Relaxed structures: AlSb

The crystal structure of AlSb was changed from wurtzite to Cmcm, I-4m2 or zinc blende. The composition was held, and the atoms and the lattice relaxed within each structure's symmetry.

AlSb (I-4m2), relaxed in PBEsol (VASP):
{"group": "I-4m2", "cell": {"a": 5.427, "c": 3.089}, "sites": [["Al", "2d", 0, 0.5, 0.75], ["Sb", "2a", 0, 0, 0]]}
